Relaxed structures: Tl3SbS3

In Tl3SbS3, every Sb atom was replaced by P or As. Each began in the structure of Tl3SbS3, and the atoms and the lattice relaxed within its symmetry.

Tl3SbS3 (R3m), relaxed in r2SCAN (our DFT code):
{"group": "R3m", "cell": {"a": 9.676, "c": 7.511}, "sites": [["S", "9b", 0.2049, 0.4098, 0.2607], ["Sb", "3a", 0, 0, 0.4398], ["Tl", "9b", 0.2035, 0.407, 0.6669]]}

Tl3SbS3 (R3m), relaxed in LDA (GPAW):
{"group": "R3m", "cell": {"a": 9.169, "c": 7.253}, "sites": [["S", "9b", 0.1995, 0.399, 0.2622], ["Sb", "3a", 0, 0, 0.4286], ["Tl", "9b", 0.2078, 0.4157, 0.6691]]}

Tl3SbS3 (R3m), relaxed in MS0 (VASP):
{"group": "R3m", "cell": {"a": 9.64, "c": 7.69}, "sites": [["S", "9b", 0.2045, 0.4091, 0.2646], ["Sb", "3a", 0, 0, 0.4461], ["Tl", "9b", 0.205, 0.41, 0.6609]]}

Tl3PS3 (R3m), relaxed in PBEsol (our DFT code):
{"group": "R3m", "cell": {"a": 9.498, "c": 6.696}, "sites": [["P", "3a", 0, 0, 0.4391], ["S", "9b", 0.2156, 0.4312, 0.2346], ["Tl", "9b", 0.2043, 0.4086, 0.6932]]}

Tl3PS3 (R3m), relaxed in LDA (GPAW):
{"group": "R3m", "cell": {"a": 9.268, "c": 6.638}, "sites": [["P", "3a", 0, 0, 0.439], ["S", "9b", 0.2133, 0.4265, 0.2373], ["Tl", "9b", 0.2067, 0.4133, 0.6906]]}

Tl3PS3 (R3m), relaxed in MS0 (VASP):
{"group": "R3m", "cell": {"a": 9.755, "c": 6.942}, "sites": [["P", "3a", 0, 0, 0.45], ["S", "9b", 0.2194, 0.4389, 0.2397], ["Tl", "9b", 0.2027, 0.4054, 0.6845]]}

Tl3AsS3 (R3m), relaxed in r2SCAN (our DFT code):
{"group": "R3m", "cell": {"a": 9.709, "c": 7.12}, "sites": [["As", "3a", 0, 0, 0.4445], ["S", "9b", 0.2122, 0.4244, 0.2486], ["Tl", "9b", 0.2024, 0.4049, 0.6774]]}

Tl3AsS3 (R3m), relaxed in LDA (GPAW):
{"group": "R3m", "cell": {"a": 9.226, "c": 6.886}, "sites": [["As", "3a", 0, 0, 0.4356], ["S", "9b", 0.2067, 0.4135, 0.2498], ["Tl", "9b", 0.207, 0.414, 0.6792]]}

Tl3AsS3 (R3m), relaxed in MS0 (VASP):
{"group": "R3m", "cell": {"a": 9.681, "c": 7.328}, "sites": [["As", "3a", 0, 0, 0.4523], ["S", "9b", 0.2121, 0.4243, 0.2539], ["Tl", "9b", 0.2039, 0.4077, 0.6695]]}

Tl3AsS3 (R3m), held on the lattice of Tl3SbS3, relaxed in r2SCAN (our DFT code):
{"group": "R3m", "cell": {"a": 9.68, "c": 7.511}, "sites": [["As", "3a", 0, 0, 0.4578], ["S", "9b", 0.2118, 0.4235, 0.2561], ["Tl", "9b", 0.2032, 0.4064, 0.6655]]}

Tl3AsS3 (R3m), held on the lattice of Tl3SbS3, relaxed in PBEsol (our DFT code):
{"group": "R3m", "cell": {"a": 9.378, "c": 7.368}, "sites": [["As", "3a", 0, 0, 0.4511], ["S", "9b", 0.2081, 0.4162, 0.2554], ["Tl", "9b", 0.206, 0.4121, 0.6685]]}

Tl3AsS3 (R3m), held on the lattice of Tl3SbS3, relaxed in LDA (GPAW):
{"group": "R3m", "cell": {"a": 9.169, "c": 7.254}, "sites": [["As", "3a", 0, 0, 0.4474], ["S", "9b", 0.2059, 0.4119, 0.2559], ["Tl", "9b", 0.2079, 0.4157, 0.6692]]}

Tl3AsS3 (R3m), held on the lattice of Tl3SbS3, relaxed in MS0 (VASP):
{"group": "R3m", "cell": {"a": 9.642, "c": 7.689}, "sites": [["As", "3a", 0, 0, 0.4653], ["S", "9b", 0.2115, 0.423, 0.2609], ["Tl", "9b", 0.2048, 0.4097, 0.6582]]}
